Trigonal Rh6Al6SiGe2 from first principles

This crystal was built from Co2Al2Si (P-3m1) by replacing Co by Rh, then replacing 66.7% of the Si by Ge in an ordered pattern.

r2SCAN: meta-GGA DFT (our DFT code), gave the structure
HSE06: hybrid DFT (our DFT code), relaxed for itself
PBEsol: plane-wave DFT (our DFT code), relaxed for itself
PET-MAD-S 1.6: machine-learned potential, relaxed for itself

Computing times, on virtual CPUs of a shared AMD EPYC server
Method | k-points | One run
r2SCAN (our DFT code) | 6×6×6 | 85 s on 1 CPU
r2SCAN (VASP) | 6×6×6 | not given
PBEsol (our DFT code) | 6×6×6 | 67 s on 1 CPU
MS0 (VASP) | 6×6×6 | not given
r2SCAN+D3(BJ)-ATM (our DFT code) | 6×6×6 | 1.8 min on 4 CPUs
HISS (our DFT code) | 6×6×6 | 65 s on 8 CPUs
HSE06 (our DFT code) | 6×6×6 | 69 s on 8 CPUs
PET-MAD-S 1.6 | n/a | under 1 s on 1 CPU
One run is the wall time to compute the 15-atom cell from scratch, at fixed geometry with those k-points, plus any analysis of its bands, orbitals and charges, which differs between methods.

HSE06 tends to make a metal's bands too wide and its moments too large, so a GGA is often nearer to measurement. The density of states is a broadened average over interpolated bands, and can be 20% or more from the value at the Fermi level itself.

Property | r2SCAN | HSE06 | PBEsol | PET-MAD-S 1.6
Formation energy (eV/atom) | −0.766 | −0.908 | −0.741 | −0.780
Volume per atom (Å³) | 15.15 | 15.02 | 15.05 | 15.10
Bulk modulus (GPa) | n/a | n/a | 173 | 164
Density of states within 0.4 eV of E_F (states/eV per atom) | 0.38 | 0.32 | 0.40 | n/a
Shear modulus (GPa) | n/a | n/a | 75 | 72
Debye temperature from elasticity (K) | n/a | n/a | 442 | 432

It has no band gap in r2SCAN. It has none in HISS or HSE06 either.

At 0 K, PBEsol finds no imaginary vibration at the zone centre.

{"space_group": "R-3 (No. 148, hexagonal axes)", "abc_angstrom": [7.125, 7.125, 15.505], "angles": [90, 90, 120], "sites": [["Al", "18f", 0.0035, 0.3358, 0.0459], ["Ge", "6c", 0, 0, 0.1668], ["Si", "3b", 0, 0, 0.5], ["Rh", "18f", 0.0041, 0.3372, 0.2172]]}